Relaxed structures: LiAlSi

In LiAlSi, every Al atom was replaced by Ga or In. Each began in the structure of LiAlSi, and the atoms and the lattice relaxed within its symmetry.

LiAlSi (F-43m), relaxed in r2SCAN (VASP):
{"group": "F-43m", "cell": {"a": 5.91}, "sites": [["Al", "4a", 0, 0, 0], ["Li", "4b", 0, 0, 0.5], ["Si", "4d", 0.25, 0.25, 0.75]]}

LiAlSi (F-43m), relaxed in rVV10 (Quantum ESPRESSO):
{"group": "F-43m", "cell": {"a": 5.961}, "sites": [["Al", "4a", 0, 0, 0], ["Li", "4b", 0, 0, 0.5], ["Si", "4d", 0.25, 0.25, 0.75]]}

LiAlSi (F-43m), relaxed in MS2 (GPAW):
{"group": "F-43m", "cell": {"a": 5.906}, "sites": [["Al", "4a", 0, 0, 0], ["Li", "4b", 0, 0, 0.5], ["Si", "4d", 0.25, 0.25, 0.75]]}

LiAlSi (F-43m), relaxed in AM05 (SIESTA):
{"group": "F-43m", "cell": {"a": 5.92}, "sites": [["Al", "4a", 0, 0, 0], ["Li", "4b", 0, 0, 0.5], ["Si", "4d", 0.25, 0.25, 0.75]]}

LiGaSi (F-43m), relaxed in r2SCAN (VASP) (doubtful):
{"group": "F-43m", "cell": {"a": 5.855}, "sites": [["Ga", "4a", 0, 0, 0], ["Li", "4b", 0, 0, 0.5], ["Si", "4d", 0.25, 0.25, 0.75]]}

LiGaSi (F-43m), relaxed in PBEsol (GPAW):
{"group": "F-43m", "cell": {"a": 5.884}, "sites": [["Ga", "4a", 0, 0, 0], ["Li", "4b", 0, 0, 0.5], ["Si", "4d", 0.25, 0.25, 0.75]]}

LiGaSi (F-43m), relaxed in rVV10 (Quantum ESPRESSO):
{"group": "F-43m", "cell": {"a": 5.934}, "sites": [["Ga", "4a", 0, 0, 0], ["Li", "4b", 0, 0, 0.5], ["Si", "4d", 0.25, 0.25, 0.75]]}

LiGaSi (F-43m), relaxed in MS2 (GPAW):
{"group": "F-43m", "cell": {"a": 5.882}, "sites": [["Ga", "4a", 0, 0, 0], ["Li", "4b", 0, 0, 0.5], ["Si", "4d", 0.25, 0.25, 0.75]]}

LiGaSi (F-43m), relaxed in AM05 (SIESTA):
{"group": "F-43m", "cell": {"a": 5.87}, "sites": [["Ga", "4a", 0, 0, 0], ["Li", "4b", 0, 0, 0.5], ["Si", "4d", 0.25, 0.25, 0.75]]}

LiInSi (F-43m), relaxed in r2SCAN (VASP):
{"group": "F-43m", "cell": {"a": 6.23}, "sites": [["In", "4a", 0, 0, 0], ["Li", "4b", 0, 0, 0.5], ["Si", "4d", 0.25, 0.25, 0.75]]}

LiInSi (F-43m), relaxed in rVV10 (Quantum ESPRESSO):
{"group": "F-43m", "cell": {"a": 6.308}, "sites": [["In", "4a", 0, 0, 0], ["Li", "4b", 0, 0, 0.5], ["Si", "4d", 0.25, 0.25, 0.75]]}

LiInSi (F-43m), relaxed in MS2 (GPAW):
{"group": "F-43m", "cell": {"a": 6.217}, "sites": [["In", "4a", 0, 0, 0], ["Li", "4b", 0, 0, 0.5], ["Si", "4d", 0.25, 0.25, 0.75]]}

LiInSi (F-43m), relaxed in AM05 (SIESTA):
{"group": "F-43m", "cell": {"a": 6.228}, "sites": [["In", "4a", 0, 0, 0], ["Li", "4b", 0, 0, 0.5], ["Si", "4d", 0.25, 0.25, 0.75]]}

LiGaSi (F-43m), held on the lattice of LiAlSi, relaxed in r2SCAN (VASP):
{"group": "F-43m", "cell": {"a": 5.91}, "sites": [["Ga", "4a", 0, 0, 0], ["Li", "4b", 0, 0, 0.5], ["Si", "4d", 0.25, 0.25, 0.75]]}

LiGaSi (F-43m), held on the lattice of LiAlSi, relaxed in rVV10 (Quantum ESPRESSO):
{"group": "F-43m", "cell": {"a": 5.961}, "sites": [["Ga", "4a", 0, 0, 0], ["Li", "4b", 0, 0, 0.5], ["Si", "4d", 0.25, 0.25, 0.75]]}

LiGaSi (F-43m), held on the lattice of LiAlSi, relaxed in MS2 (GPAW):
{"group": "F-43m", "cell": {"a": 5.906}, "sites": [["Ga", "4a", 0, 0, 0], ["Li", "4b", 0, 0, 0.5], ["Si", "4d", 0.25, 0.25, 0.75]]}

LiGaSi (F-43m), held on the lattice of LiAlSi, relaxed in AM05 (SIESTA):
{"group": "F-43m", "cell": {"a": 5.92}, "sites": [["Ga", "4a", 0, 0, 0], ["Li", "4b", 0, 0, 0.5], ["Si", "4d", 0.25, 0.25, 0.75]]}
